Tetragonal Rh2AgIn3 from first principles

Rh2AgIn3 was built from Rh2AgZn3 (P4/mmm) by replacing Zn by In.

We optimised the atoms and lattice with plane-wave r2SCAN in our DFT code, keeping the symmetry. For comparison we relaxed it with the hybrid HSE06 (our DFT code).

Computing times, on virtual CPUs of a shared AMD EPYC server
Method | k-points | One run
r2SCAN (our DFT code) | 11×11×4 | 48 s on 1 CPU
MS2 (VASP) | 11×11×4 | not given
HSE06 (our DFT code) | 9×9×3 | 53 s on 4 CPUs
PBEsol+DMFT (w2dynamics) | 14×14×4 | not given
One run is the wall time to compute the 6-atom cell from scratch, at fixed geometry with those k-points, plus any analysis of its bands, orbitals and charges, which differs between methods. DMFT's k-points and times are for primitive cells, which can have fewer atoms, and one run covers its bands and all the iterations of its loop.

The plasma energy is the unscreened one, from the bands' slopes on the Fermi surface, which was sampled on a fine grid of its own, and not on the k-mesh. It is not the plasmon's energy, which is shifted by transitions between bands. Among metals that have been measured, Drude fits to optical data mostly come within 10% of such values for simple and noble metals. They are up to about 40% lower for transition metals and their compounds, and lower still for strongly correlated ones. The mean over directions is a root mean square. The resistivity is only the part that phonons cause in a perfect, ordered crystal, by the Boltzmann equation with harmonic phonons and no thermal expansion. In tests, half of 74 compounds measured 1.1 to 2 times r2SCAN's value, or 1.2 to 2.1 times PBEsol's, in part from their defects. A quarter measured more, carbides often several times as much, and a few about a third less than was computed. The mean over directions is the inverse of the mean conductivity, and is near a polycrystal's value. HSE06 tends to make a metal's bands too wide and its moments too large, so a GGA is often nearer to measurement.

The crystal is tetragonal (P4/mmm). Its primitive cell in POSCAR format:
Rh2AgIn3
1.0
3.1689 0 0
0 3.1689 0
0 0 10.4995
In Rh Ag
3 2 1
Direct
0.5 0.5 0.5
0.5 0.5 0.1866
0.5 0.5 0.8134
0 0 0.3416
0 0 0.6584
0 0 0

At 0 K, r2SCAN finds no imaginary vibration in a supercell of 192 atoms.

Property | r2SCAN | HSE06
Formation energy (eV/atom) | −0.317 | −0.425
Volume per atom (Å³) | 17.57 | 17.61
Resistivity from phonons at 300 K (mean over directions), in μΩ cm | 16.1 | n/a
Drude plasma energy (mean over directions), in eV | 5.24 | n/a

It has no band gap in r2SCAN. It has none in HSE06 either. Dynamical mean-field theory (PBEsol+DMFT in w2dynamics; U = 4.5 eV and J = 0.67 eV on Rh d) describes the paramagnet at 600 K. Such results depend on U and J. The paramagnet is a Fermi liquid. It has a mass enhancement of 1.1 and no large unscreened d moment.